Relaxed structures: SrZrO3

A uniaxial stress strained SrZrO3 along [010]. Positive strain is tensile. The atoms and the rest of the lattice relaxed, so that the only stress is the imposed one.

SrZrO3 (Pnma), relaxed in rev-vdW-DF2 (CP2K):
{"group": "Pnma", "cell": {"a": 5.868, "b": 8.262, "c": 5.826}, "sites": [["O", "4c", 0.0189, 0.75, 0.073], ["O", "8d", 0.213, 0.5386, 0.7128], ["Sr", "4c", 0.03, 0.25, 0.4941], ["Zr", "4a", 0, 0, 0]]}

SrZrO3 (Pnma), -1.5% uniaxial strain along [010], relaxed in PBEsol (Quantum ESPRESSO):
{"group": "Pnma", "cell": {"a": 5.833, "b": 8.04, "c": 5.784}, "sites": [["O", "4c", 0.0216, 0.75, 0.083], ["O", "8d", 0.217, 0.5432, 0.717], ["Sr", "4c", 0.0329, 0.25, 0.4921], ["Zr", "4a", 0, 0, 0]]}

SrZrO3 (Pnma), -1.5% uniaxial strain along [010], relaxed in rev-vdW-DF2 (CP2K):
{"group": "Pnma", "cell": {"a": 5.885, "b": 8.137, "c": 5.856}, "sites": [["O", "4c", 0.0185, 0.75, 0.0789], ["O", "8d", 0.2185, 0.5408, 0.7186], ["Sr", "4c", 0.0287, 0.25, 0.4936], ["Zr", "4a", 0, 0, 0]]}

SrZrO3 (Pnma), -0.75% uniaxial strain along [010], relaxed in PBEsol (Quantum ESPRESSO):
{"group": "Pnma", "cell": {"a": 5.824, "b": 8.101, "c": 5.771}, "sites": [["O", "4c", 0.0211, 0.75, 0.0804], ["O", "8d", 0.2154, 0.5422, 0.7153], ["Sr", "4c", 0.0331, 0.25, 0.4922], ["Zr", "4a", 0, 0, 0]]}

SrZrO3 (Pnma), -0.75% uniaxial strain along [010], relaxed in rev-vdW-DF2 (CP2K):
{"group": "Pnma", "cell": {"a": 5.877, "b": 8.199, "c": 5.837}, "sites": [["O", "4c", 0.0191, 0.75, 0.0745], ["O", "8d", 0.2134, 0.5389, 0.7133], ["Sr", "4c", 0.0303, 0.25, 0.4944], ["Zr", "4a", 0, 0, 0]]}

SrZrO3 (Pnma), +0.75% uniaxial strain along [010], relaxed in PBEsol (Quantum ESPRESSO):
{"group": "Pnma", "cell": {"a": 5.806, "b": 8.224, "c": 5.746}, "sites": [["O", "4c", 0.0201, 0.75, 0.0751], ["O", "8d", 0.2118, 0.5401, 0.7115], ["Sr", "4c", 0.0331, 0.25, 0.4926], ["Zr", "4a", 0, 0, 0]]}

SrZrO3 (Pnma), +0.75% uniaxial strain along [010], relaxed in rev-vdW-DF2 (CP2K):
{"group": "Pnma", "cell": {"a": 5.859, "b": 8.323, "c": 5.815}, "sites": [["O", "4c", 0.0189, 0.75, 0.0711], ["O", "8d", 0.2119, 0.5377, 0.7117], ["Sr", "4c", 0.0298, 0.25, 0.4941], ["Zr", "4a", 0, 0, 0]]}

SrZrO3 (Pnma), +1.5% uniaxial strain along [010], relaxed in PBEsol (Quantum ESPRESSO):
{"group": "Pnma", "cell": {"a": 5.797, "b": 8.285, "c": 5.734}, "sites": [["O", "4c", 0.0196, 0.75, 0.0725], ["O", "8d", 0.21, 0.539, 0.7096], ["Sr", "4c", 0.0329, 0.25, 0.4928], ["Zr", "4a", 0, 0, 0]]}

SrZrO3 (Pnma), +1.5% uniaxial strain along [010], relaxed in rev-vdW-DF2 (CP2K):
{"group": "Pnma", "cell": {"a": 5.85, "b": 8.385, "c": 5.805}, "sites": [["O", "4c", 0.018, 0.75, 0.069], ["O", "8d", 0.212, 0.5375, 0.7118], ["Sr", "4c", 0.0291, 0.25, 0.4937], ["Zr", "4a", 0, 0, 0]]}

SrZrO3 (Pnma), +1.5% uniaxial strain along [010], other dimensions held, relaxed in PBEsol (Quantum ESPRESSO):
{"group": "Pnma", "cell": {"a": 5.816, "b": 8.285, "c": 5.758}, "sites": [["O", "4c", 0.0196, 0.75, 0.0728], ["O", "8d", 0.2116, 0.5391, 0.7113], ["Sr", "4c", 0.0323, 0.25, 0.4928], ["Zr", "4a", 0, 0, 0]]}

SrZrO3 (Pnma), +1.5% uniaxial strain along [010], other dimensions held, relaxed in rev-vdW-DF2 (CP2K):
{"group": "Pnma", "cell": {"a": 5.868, "b": 8.385, "c": 5.825}, "sites": [["O", "4c", 0.0182, 0.75, 0.0689], ["O", "8d", 0.2126, 0.5374, 0.7124], ["Sr", "4c", 0.0289, 0.25, 0.4938], ["Zr", "4a", 0, 0, 0]]}
